Relaxed structures: BN

Biaxial strain was applied to BN in the (111) plane. Positive strain is tensile. The atoms and the rest of the lattice relaxed, so that the only stress is the imposed one.

BN (F-43m), -2% biaxial strain in the (111) plane, relaxed in LDA (GPAW):
{"group": "R3m", "cell": {"a": 2.48, "c": 6.22}, "sites": [["B", "3a", 0, 0, 0.9997], ["N", "3a", 0, 0, 0.7503]]}

BN (F-43m), +2% biaxial strain in the (111) plane, other dimensions held, relaxed in LDA (GPAW):
{"group": "R3m", "cell": {"a": 2.581, "c": 6.199}, "sites": [["B", "3a", 0, 0, 0.9999], ["N", "3a", 0, 0, 0.2501]]}
